Trigonal BeZnS2 from first principles

The starting structure is that of ZnTe (P6_3mc), with half of the Zn replaced by Be and Te replaced by S in one ordered arrangement.

Structure relaxed by PBE in the program VASP. Also run on that structure: G0W0@PBE (VASP) and GLLB-SC (GPAW). Relaxed separately: the machine-learned potential MACE-MPA-0.

The G0W0@PBE gap is rough, as its k-mesh is coarse. The formation energy's elemental references include the S8 molecule.

Property | Method and value
Band gap (eV) | PBE gives 3.11, G0W0@PBE gives 4.41, GLLB-SC gives 4.88
Formation energy (eV/atom) | PBE gives −0.870, MACE-MPA-0 gives −0.885
Volume per atom (Å³) | PBE gives 17.29, MACE-MPA-0 gives 17.34
Mean static permittivity | PBE gives 8.3
Bulk modulus (GPa) | PBE gives 78, MACE-MPA-0 gives 79
Harmonic-mean hole mass (m_e) | PBE gives 0.56, GLLB-SC gives 0.61
Mean electronic permittivity | PBE gives 5.54
Shear modulus (GPa) | PBE gives 43, MACE-MPA-0 gives 39
Highest TO phonon at Γ (cm⁻¹) | PBE gives 550, MACE-MPA-0 gives 517

In PBE the gap is direct; the valence edge is mainly S p; the conduction edge is mainly S s and Zn s.

At 0 K, PBE finds no imaginary vibration at the zone centre.

Trigonal, P3m1 (No. 156), with a = 3.640 Å, c = 6.029 Å
Be 1c (2/3, 1/3, 0.501)
S 1b (1/3, 2/3, 0.393), 1c (2/3, 1/3, 0.850)
Zn 1b (1/3, 2/3, 0.005)

Be has 4 S at 2.10 to 2.20 Å; Zn has 4 S at 2.30 to 2.34 Å.

Computing times, on virtual CPUs of a shared server
Method | k-points | One run
PBE (VASP) | 8×8×5 | not given
GLLB-SC (GPAW) | 8×8×5 | 44 s on 2 CPUs
HSE06@PBE (GPAW) | 5×5×3 | 53 s on 2 CPUs
G0W0@PBE (VASP) | 4×4×2 | not given
MACE-MPA-0 | n/a | under 1 s on 1 CPU
One run is the wall time to compute the 4-atom cell from scratch, at fixed geometry with those k-points, plus any analysis of its bands, orbitals and charges, which differs between methods.